Relaxed structures: GeSb2Se2Te2

One point defect at a time was put into a sheet of GeSb2Se2Te2: Te-on-Se antisite (3-fold site); Se vacancy (6-fold site); Ge-on-Sb antisite (next to 6 Te). The perfect cell has 28 atoms. Its lattice was held, and the atoms relaxed.

A sheet of GeSb2Se2Te2, relaxed in PBE (GPAW):
28
Lattice="8.2608 0 0 -4.1304 7.1541 0 0 0 23.719" pbc="T T F"
Te 0 0 6.47
Te 4.13 0 6.47
Te -2.065 3.577 6.47
Te 2.065 3.577 6.47
Sb 0 2.385 8.255
Sb 4.13 2.385 8.255
Sb -2.065 5.962 8.255
Sb 2.065 5.962 8.255
Te 2.065 1.192 10.34
Te 6.196 1.192 10.34
Te 0 4.769 10.34
Te 4.13 4.769 10.34
Sb 0 0 12.406
Sb 4.13 0 12.406
Sb -2.065 3.577 12.406
Sb 2.065 3.577 12.406
Se 0 2.385 13.936
Se 4.13 2.385 13.936
Se -2.065 5.962 13.936
Se 2.065 5.962 13.936
Ge 2.065 1.192 16.103
Ge 6.196 1.192 16.103
Ge 0 4.769 16.103
Ge 4.13 4.769 16.103
Se 0 0 17.309
Se 4.13 0 17.309
Se -2.065 3.577 17.309
Se 2.065 3.577 17.309

A neutral Te-on-Se antisite (3-fold site) in a sheet of GeSb2Se2Te2, 28-atom cell, relaxed in PBE (GPAW):
28
Lattice="8.2608 0 0 -4.1304 7.1541 0 0 0 23.719" pbc="T T F"
Te 0 0 6.472
Te 4.13 0.001 6.462
Te 2.066 3.577 6.462
Te 6.195 3.577 6.462
Sb 0 2.387 8.25
Sb 4.13 2.385 8.24
Sb -2.063 5.96 8.25
Sb 2.063 5.96 8.25
Te 2.065 1.192 10.334
Te 6.196 1.192 10.334
Te 0 4.769 10.337
Te 4.13 4.77 10.334
Sb 0 0 12.389
Sb -2.063 3.578 12.401
Sb 2.063 3.578 12.401
Sb 0 7.152 12.401
Se 0 2.387 13.928
Se 4.13 2.385 13.931
Se -2.063 5.96 13.928
Se 2.063 5.96 13.928
Ge 2.129 1.229 16.084
Ge 6.131 1.229 16.084
Ge 4.13 4.695 16.084
Ge 0 4.769 16.097
Se 4.13 0.017 17.314
Se 2.08 3.568 17.314
Se 6.181 3.568 17.314
Te 0 0 17.497

A neutral Se vacancy (6-fold site) in a sheet of GeSb2Se2Te2, 28-atom cell, relaxed in PBE (GPAW):
27
Lattice="8.2608 0 0 -4.1304 7.1541 0 0 0 23.719" pbc="T T F"
Te 4.13 0 6.506
Te 0 0.07 6.464
Te -2.005 3.542 6.464
Te 2.005 3.542 6.464
Sb 4.13 2.427 8.198
Sb -2.102 5.94 8.198
Sb 2.102 5.94 8.198
Sb 0 2.385 8.397
Te 2.091 1.178 10.33
Te 6.17 1.178 10.33
Te 0 4.799 10.33
Te 4.13 4.769 10.501
Sb 0 0.093 12.362
Sb -1.985 3.531 12.362
Sb 1.985 3.531 12.362
Sb 4.13 0 12.536
Se 4.13 2.399 13.898
Se -2.078 5.954 13.898
Se 2.078 5.954 13.898
Ge 2.1 1.172 16.095
Ge 6.161 1.172 16.095
Ge 0 4.81 16.095
Ge 4.13 4.769 16.091
Se 2.067 3.578 17.289
Se 6.193 3.578 17.289
Se 4.13 7.151 17.289
Se 4.13 0 17.37

A neutral Ge-on-Sb antisite (next to 6 Te) in a sheet of GeSb2Se2Te2, 28-atom cell, spin-polarized, relaxed in PBE (GPAW):
28
Lattice="8.2608 0 0 -4.1304 7.1541 0 0 0 23.719" pbc="T T F"
Te 4.13 0 6.496
Te 0 0.06 6.549
Te -2.013 3.547 6.549
Te 2.013 3.547 6.549
Ge 0 2.385 8.151
Sb 4.13 2.382 8.275
Sb -2.063 5.963 8.275
Sb 2.063 5.963 8.275
Te 2.018 1.22 10.353
Te 6.243 1.22 10.353
Te 0 4.715 10.353
Te 4.13 4.769 10.382
Sb 4.13 0 12.152
Sb 2.083 3.587 12.441
Sb 6.178 3.587 12.441
Sb 4.13 7.134 12.441
Se 4.13 2.392 13.938
Se -2.072 5.958 13.938
Se 2.072 5.958 13.938
Se 0 2.385 13.986
Ge 4.13 4.769 16.026
Ge 2.054 1.199 16.089
Ge 6.207 1.199 16.089
Ge 0 4.756 16.089
Se 0 0.015 17.287
Se 4.13 0 17.288
Se -2.052 3.569 17.287
Se 2.052 3.569 17.287
